Crystal record: NaCuLu2O4 (I-4m2)

This crystal was derived from NaLiLu2O4 (I-4m2; itself made from LiLuO2 by substitution) by replacing Li by Cu.

Method
We optimised the atoms and lattice with plane-wave PBEsol in VASP, keeping the symmetry. For comparison we relaxed it with the machine-learned potential MACE-MPA-0.

Computing times, on virtual CPUs of a shared server
Method | k-points | One run
PBEsol (VASP) | 6×6×6 | 95 s on 1 CPU
MACE-MPA-0 | n/a | under 1 s on 1 CPU
One run is the wall time to compute the 8-atom cell from scratch, at fixed geometry with those k-points, plus any analysis of its bands, orbitals and charges, which differs between methods.

A machine-learned potential finds that this structure, once disturbed, distorts and gains at least 46 meV per atom. PBEsol (VASP): With the Lu_3 pseudopotential, Lu's bonds to O and F come out up to about 1% shorter than in all-electron runs with the same functional, and volumes up to 4% smaller.

Structure
The crystal is tetragonal (I-4m2). Its primitive cell in fractional coordinates:
a, b, c = 4.363, 4.363, 6.003 Å; α, β, γ = 111.31°, 111.31°, 90°
Cu 0.25 0.75 0.5
O 0.2188 0.2188 0.4376
O 0.7812 0.7812 0.5624
O 0.9624 0.4624 0.9247
O 0.5376 0.0376 0.0753
Na 0.5 0.5 0
Lu 0 0 0
Lu 0.75 0.25 0.5

Na has 4 O at 2.22 Å; Lu has 6 O at 2.19 to 2.25 Å; Cu has 4 O at 2.21 Å.

Properties
Property | Method and value
Band gap (eV) | PBEsol gives 0.03
Formation energy (eV/atom) | PBEsol gives −2.664, MACE-MPA-0 gives −2.709
Volume per atom (Å³) | PBEsol gives 12.25, MACE-MPA-0 gives 12.88
Bulk modulus (GPa) | PBEsol gives 132
Shear modulus (GPa) | PBEsol gives 52
Highest TO phonon at Γ (cm⁻¹) | PBEsol gives 481, MACE-MPA-0 gives 438

Stability
At 0 K, PBEsol finds no imaginary vibration at the zone centre, though MACE-MPA-0 finds it unstable against strain.